Relaxed structures: Ag5Cu4

One point defect at a time was put into Ag5Cu4: Ag vacancy (next to 6 Ag and 6 Cu); Cu-on-Ag antisite (next to 6 Ag and 6 Cu). The perfect cell has 27 atoms. Its lattice was held, and the atoms relaxed.

Ag5Cu4 (P31m), relaxed in PBEsol:
{"group": "P31m", "cell": {"a": 4.775, "c": 6.589}, "sites": [["Ag", "2b", "1/3", "2/3", 0.9948], ["Ag", "3c", 0, 0.6684, 0.6377], ["Cu", "1a", 0, 0, 0.9956], ["Cu", "3c", 0, 0.3194, 0.3094]]}

A neutral Ag vacancy (next to 6 Ag and 6 Cu) in Ag5Cu4 (P31m), 27-atom cell, relaxed in r2SCAN:
{"group": "R3", "cell": {"a": 8.375, "c": 19.823}, "sites": [["Ag", "3a", 0, 0, 0.334], ["Ag", "3a", 0, 0, 0.6671], ["Ag", "9b", 0.0006, 0.3126, 0.0009], ["Ag", "9b", 0.2198, 0.4438, 0.4525], ["Ag", "9b", 0.2198, 0.7745, 0.7885], ["Ag", "9b", 0.2204, 0.777, 0.1201], ["Cu", "9b", 0.0058, 0.6713, 0.3344], ["Cu", "9b", 0.0873, 0.8774, 0.8991], ["Cu", "9b", 0.1012, 0.5566, 0.898], ["Cu", "9b", 0.1051, 0.5588, 0.2299]]}

A neutral Ag vacancy (next to 6 Ag and 6 Cu) in Ag5Cu4 (P31m), 27-atom cell, relaxed in PBEsol:
{"group": "R3", "cell": {"a": 8.271, "c": 19.766}, "sites": [["Ag", "3a", 0, 0, 0.0009], ["Ag", "3a", 0, 0, 0.6682], ["Ag", "9b", 0.0003, 0.3132, 0.3348], ["Ag", "9b", 0.2195, 0.7741, 0.1211], ["Ag", "9b", 0.22, 0.4438, 0.7859], ["Ag", "9b", 0.2208, 0.7773, 0.4537], ["Cu", "9b", 0.0061, 0.6722, 0.6681], ["Cu", "9b", 0.0919, 0.879, 0.2319], ["Cu", "9b", 0.104, 0.5547, 0.231], ["Cu", "9b", 0.1054, 0.5579, 0.5632]]}

A neutral Cu-on-Ag antisite (next to 6 Ag and 6 Cu) in Ag5Cu4 (P31m), 27-atom cell, relaxed in r2SCAN:
{"group": "R3", "cell": {"a": 8.375, "c": 19.823}, "sites": [["Ag", "3a", 0, 0, 0.3347], ["Ag", "3a", 0, 0, 0.6675], ["Ag", "9b", 0.001, 0.3262, 0.0006], ["Ag", "9b", 0.2208, 0.7772, 0.1208], ["Ag", "9b", 0.2215, 0.778, 0.4531], ["Ag", "9b", 0.2216, 0.1116, 0.1207], ["Cu", "3a", 0, 0, 0.0021], ["Cu", "9b", 0.0059, 0.6679, 0.6679], ["Cu", "9b", 0.0936, 0.8815, 0.8988], ["Cu", "9b", 0.1017, 0.8728, 0.2311], ["Cu", "9b", 0.1055, 0.8787, 0.5632]]}

A neutral Cu-on-Ag antisite (next to 6 Ag and 6 Cu) in Ag5Cu4 (P31m), 27-atom cell, relaxed in PBEsol:
{"group": "R3", "cell": {"a": 8.271, "c": 19.766}, "sites": [["Ag", "3a", 0, 0, 0.0013], ["Ag", "3a", 0, 0, 0.6685], ["Ag", "9b", 0.0006, 0.3263, 0.3346], ["Ag", "9b", 0.221, 0.7773, 0.4541], ["Ag", "9b", 0.2213, 0.7762, 0.1202], ["Ag", "9b", 0.2216, 0.7779, 0.7865], ["Cu", "3a", 0, 0, 0.3355], ["Cu", "9b", 0.0043, 0.6673, 0.0016], ["Cu", "9b", 0.0977, 0.8828, 0.2317], ["Cu", "9b", 0.1049, 0.8775, 0.564], ["Cu", "9b", 0.1069, 0.5598, 0.5632]]}
